Relaxed structures: Ba2TiSnO6

In Ba2TiSnO6, one Ba atom in 8 was replaced by K or Pb. All runs used one cell of 40 atoms, in which the atoms and the lattice relaxed.

Ba2TiSnO6 (Fm-3m), relaxed in HISS (our DFT code):
{"group": "Fm-3m", "cell": {"a": 8.057}, "sites": [["Ba", "8c", 0.25, 0.25, 0.25], ["O", "24e", 0, 0, 0.2442], ["Sn", "4b", 0, 0, 0.5], ["Ti", "4a", 0, 0, 0]]}

K substituting for Ba in Ba2TiSnO6 (Fm-3m), 1 in 8, relaxed in r2SCAN (our DFT code):
{"group": "P-43m", "cell": {"a": 8.115}, "sites": [["Ba", "1b", 0.5, 0.5, 0.5], ["Ba", "3c", 0, 0.5, 0.5], ["Ba", "3d", 0, 0, 0.5], ["K", "1a", 0, 0, 0], ["O", "12i", 0.0067, 0.252, 0.748], ["O", "12i", 0.2497, 0.2497, 0.5051], ["Sn", "4e", 0.2487, 0.2487, 0.2487], ["Ti", "4e", 0.2469, 0.2469, 0.7531]]}

K substituting for Ba in Ba2TiSnO6 (Fm-3m), 1 in 8, relaxed in PBEsol (our DFT code):
{"group": "P-43m", "cell": {"a": 8.082}, "sites": [["Ba", "1b", 0.5, 0.5, 0.5], ["Ba", "3c", 0, 0.5, 0.5], ["Ba", "3d", 0, 0, 0.5], ["K", "1a", 0, 0, 0], ["O", "12i", 0.0072, 0.2526, 0.7474], ["O", "12i", 0.25, 0.25, 0.5059], ["Sn", "4e", 0.2488, 0.2488, 0.2488], ["Ti", "4e", 0.2476, 0.2476, 0.7524]]}

K substituting for Ba in Ba2TiSnO6 (Fm-3m), 1 in 8, relaxed in LDA (SIESTA):
{"group": "P-43m", "cell": {"a": 8.037}, "sites": [["Ba", "1b", 0.5, 0.5, 0.5], ["Ba", "3c", 0, 0.5, 0.5], ["Ba", "3d", 0, 0, 0.5], ["K", "1a", 0, 0, 0], ["O", "12i", 0.0083, 0.2527, 0.7473], ["O", "12i", 0.25, 0.25, 0.5069], ["Sn", "4e", 0.2486, 0.2486, 0.2486], ["Ti", "4e", 0.2477, 0.2477, 0.7523]]}

Pb substituting for Ba in Ba2TiSnO6 (Fm-3m), 1 in 8, relaxed in r2SCAN (our DFT code):
{"group": "P-43m", "cell": {"a": 8.11}, "sites": [["Ba", "1b", 0.5, 0.5, 0.5], ["Ba", "3c", 0, 0.5, 0.5], ["Ba", "3d", 0, 0, 0.5], ["O", "12i", 0.0058, 0.2488, 0.7512], ["O", "12i", 0.2495, 0.2495, 0.5058], ["Pb", "1a", 0, 0, 0], ["Sn", "4e", 0.2495, 0.2495, 0.2495], ["Ti", "4e", 0.249, 0.249, 0.751]]}

Pb substituting for Ba in Ba2TiSnO6 (Fm-3m), 1 in 8, relaxed in PBEsol (our DFT code):
{"group": "P-43m", "cell": {"a": 8.077}, "sites": [["Ba", "1b", 0.5, 0.5, 0.5], ["Ba", "3c", 0, 0.5, 0.5], ["Ba", "3d", 0, 0, 0.5], ["O", "12i", 0.0064, 0.2492, 0.7508], ["O", "12i", 0.2496, 0.2496, 0.5064], ["Pb", "1a", 0, 0, 0], ["Sn", "4e", 0.2495, 0.2495, 0.2495], ["Ti", "4e", 0.2493, 0.2493, 0.7507]]}

Pb substituting for Ba in Ba2TiSnO6 (Fm-3m), 1 in 8, relaxed in HISS (our DFT code):
{"group": "P-43m", "cell": {"a": 8.044}, "sites": [["Ba", "1b", 0.5, 0.5, 0.5], ["Ba", "3c", 0, 0.5, 0.5], ["Ba", "3d", 0, 0, 0.5], ["O", "12i", 0.0058, 0.2488, 0.7512], ["O", "12i", 0.2495, 0.2495, 0.5057], ["Pb", "1a", 0, 0, 0], ["Sn", "4e", 0.2495, 0.2495, 0.2495], ["Ti", "4e", 0.249, 0.249, 0.751]]}

Pb substituting for Ba in Ba2TiSnO6 (Fm-3m), 1 in 8, relaxed in HSE06 (our DFT code):
{"group": "P-43m", "cell": {"a": 8.083}, "sites": [["Ba", "1b", 0.5, 0.5, 0.5], ["Ba", "3c", 0, 0.5, 0.5], ["Ba", "3d", 0, 0, 0.5], ["O", "12i", 0.0061, 0.2489, 0.7511], ["O", "12i", 0.2495, 0.2495, 0.5061], ["Pb", "1a", 0, 0, 0], ["Sn", "4e", 0.2495, 0.2495, 0.2495], ["Ti", "4e", 0.249, 0.249, 0.751]]}

Pb substituting for Ba in Ba2TiSnO6 (Fm-3m), 1 in 8, relaxed in LDA (SIESTA):
{"group": "P-43m", "cell": {"a": 8.034}, "sites": [["Ba", "1b", 0.5, 0.5, 0.5], ["Ba", "3c", 0, 0.5, 0.5], ["Ba", "3d", 0, 0, 0.5], ["O", "12i", 0.0074, 0.2491, 0.7509], ["O", "12i", 0.2496, 0.2496, 0.5076], ["Pb", "1a", 0, 0, 0], ["Sn", "4e", 0.2495, 0.2495, 0.2495], ["Ti", "4e", 0.2493, 0.2493, 0.7507]]}
